Relaxed structures: PdAg

The crystal structure of PdAg was changed from CuPt type to Fd-3m or P-6m2. The composition was held, and the atoms and the lattice relaxed within each structure's symmetry.

PdAg (R-3m), relaxed in optB88-vdW (VASP):
{"group": "R-3m", "cell": {"a": 2.843, "c": 13.944}, "sites": [["Ag", "3b", 0, 0, 0.5], ["Pd", "3a", 0, 0, 0]]}

PdAg (R-3m), relaxed in BEEF-vdW (VASP):
{"group": "R-3m", "cell": {"a": 2.886, "c": 14.117}, "sites": [["Ag", "3b", 0, 0, 0.5], ["Pd", "3a", 0, 0, 0]]}

PdAg (Fd-3m), relaxed in BEEF-vdW (VASP):
{"group": "Fd-3m", "origin": 2, "cell": {"a": 8.159}, "sites": [["Ag", "16d", 0, 0, 0.5], ["Pd", "16c", 0, 0, 0]]}

PdAg (P-6m2), relaxed in optB88-vdW (VASP):
{"group": "P-6m2", "cell": {"a": 2.834, "c": 4.69}, "sites": [["Ag", "1d", "1/3", "2/3", 0.5], ["Pd", "1a", 0, 0, 0]]}

PdAg (P-6m2), relaxed in BEEF-vdW (VASP):
{"group": "P-6m2", "cell": {"a": 2.879, "c": 4.74}, "sites": [["Ag", "1d", "1/3", "2/3", 0.5], ["Pd", "1a", 0, 0, 0]]}
